Relaxed structures: InVO2

Shear strain was applied to InVO2 between [0001] and [1-100]. The strain is the decrease of the right angle between them, in hundredths of a radian. Indices refer to the conventional cell of the ordered crystal (R-3m). Only the atoms relaxed in the strained cells.

InVO2 (R-3m), spin-polarized, relaxed in PBEsol:
{"group": "R-3m", "cell": {"a": 2.96, "c": 20.408}, "sites": [["In", "3a", 0, 0, 0], ["O", "6c", 0, 0, 0.1166], ["V", "3b", 0, 0, 0.5]]}

InVO2 (R-3m), spin-polarized, relaxed in HSE06:
{"group": "R-3m", "cell": {"a": 3.017, "c": 19.674}, "sites": [["In", "3a", 0, 0, 0], ["O", "6c", 0, 0, 0.1143], ["V", "3b", 0, 0, 0.5]]}

InVO2 (R-3m), spin-polarized, relaxed in HSE03:
{"group": "R-3m", "cell": {"a": 3.019, "c": 19.697}, "sites": [["In", "3a", 0, 0, 0], ["O", "6c", 0, 0, 0.1143], ["V", "3b", 0, 0, 0.5]]}

InVO2 (R-3m), +1.5% shear strain between [0001] and [1-100], spin-polarized, relaxed in r2SCAN:
{"group": "C2/m", "cell": {"a": 5.179, "b": 2.99, "c": 6.893, "beta": 103.64}, "sites": [["In", "2a", 0, 0, 0], ["O", "4i", 0.1176, 0, 0.3451], ["V", "2d", 0, 0.5, 0.5]]}

InVO2 (R-3m), +1.5% shear strain between [0001] and [1-100], spin-polarized, relaxed in PBEsol:
{"group": "C2/m", "cell": {"a": 5.127, "b": 2.96, "c": 6.989, "beta": 103.29}, "sites": [["In", "2a", 0, 0, 0], ["O", "4i", 0.1193, 0, 0.3497], ["V", "2d", 0, 0.5, 0.5]]}

InVO2 (R-3m), +1.5% shear strain between [0001] and [1-100], spin-polarized, relaxed in HSE06:
{"group": "C2/m", "cell": {"a": 5.225, "b": 3.017, "c": 6.765, "beta": 104.06}, "sites": [["In", "2a", 0, 0, 0], ["O", "4i", 0.1163, 0, 0.3427], ["V", "2d", 0, 0.5, 0.5]]}

InVO2 (R-3m), +1.5% shear strain between [0001] and [1-100], spin-polarized, relaxed in HSE03:
{"group": "C2/m", "cell": {"a": 5.23, "b": 3.02, "c": 6.768, "beta": 104.06}, "sites": [["In", "2a", 0, 0, 0], ["O", "4i", 0.1164, 0, 0.3429], ["V", "2d", 0, 0.5, 0.5]]}

InVO2 (R-3m), +3% shear strain between [0001] and [1-100], spin-polarized, relaxed in r2SCAN:
{"group": "C2/m", "cell": {"a": 5.18, "b": 2.99, "c": 6.869, "beta": 102.83}, "sites": [["In", "2a", 0, 0, 0], ["O", "4i", 0.1202, 0, 0.3451], ["V", "2d", 0, 0.5, 0.5]]}

InVO2 (R-3m), +3% shear strain between [0001] and [1-100], spin-polarized, relaxed in PBEsol:
{"group": "C2/m", "cell": {"a": 5.127, "b": 2.96, "c": 6.965, "beta": 102.48}, "sites": [["In", "2a", 0, 0, 0], ["O", "4i", 0.1222, 0, 0.3497], ["V", "2d", 0, 0.5, 0.5]]}

InVO2 (R-3m), +3% shear strain between [0001] and [1-100], spin-polarized, relaxed in HSE06:
{"group": "C2/m", "cell": {"a": 5.226, "b": 3.017, "c": 6.74, "beta": 103.25}, "sites": [["In", "2a", 0, 0, 0], ["O", "4i", 0.1184, 0, 0.3427], ["V", "2d", 0, 0.5, 0.5]]}

InVO2 (R-3m), +3% shear strain between [0001] and [1-100], spin-polarized, relaxed in HSE03:
{"group": "C2/m", "cell": {"a": 5.231, "b": 3.02, "c": 6.744, "beta": 103.26}, "sites": [["In", "2a", 0, 0, 0], ["O", "4i", 0.1185, 0, 0.3429], ["V", "2d", 0, 0.5, 0.5]]}

InVO2 (R-3m), +4.5% shear strain between [0001] and [1-100], spin-polarized, relaxed in r2SCAN:
{"group": "C2/m", "cell": {"a": 5.18, "b": 2.99, "c": 6.845, "beta": 102.02}, "sites": [["In", "2a", 0, 0, 0], ["O", "4i", 0.1226, 0, 0.3451], ["V", "2d", 0, 0.5, 0.5]]}

InVO2 (R-3m), +4.5% shear strain between [0001] and [1-100], spin-polarized, relaxed in PBEsol:
{"group": "C2/m", "cell": {"a": 5.128, "b": 2.96, "c": 6.941, "beta": 101.66}, "sites": [["In", "2a", 0, 0, 0], ["O", "4i", 0.1249, 0, 0.3497], ["V", "2d", 0, 0.5, 0.5]]}

InVO2 (R-3m), +4.5% shear strain between [0001] and [1-100], spin-polarized, relaxed in HSE06:
{"group": "C2/m", "cell": {"a": 5.226, "b": 3.017, "c": 6.716, "beta": 102.44}, "sites": [["In", "2a", 0, 0, 0], ["O", "4i", 0.1205, 0, 0.3427], ["V", "2d", 0, 0.5, 0.5]]}

InVO2 (R-3m), +4.5% shear strain between [0001] and [1-100], spin-polarized, relaxed in HSE03:
{"group": "C2/m", "cell": {"a": 5.231, "b": 3.02, "c": 6.719, "beta": 102.44}, "sites": [["In", "2a", 0, 0, 0], ["O", "4i", 0.1206, 0, 0.3429], ["V", "2d", 0, 0.5, 0.5]]}
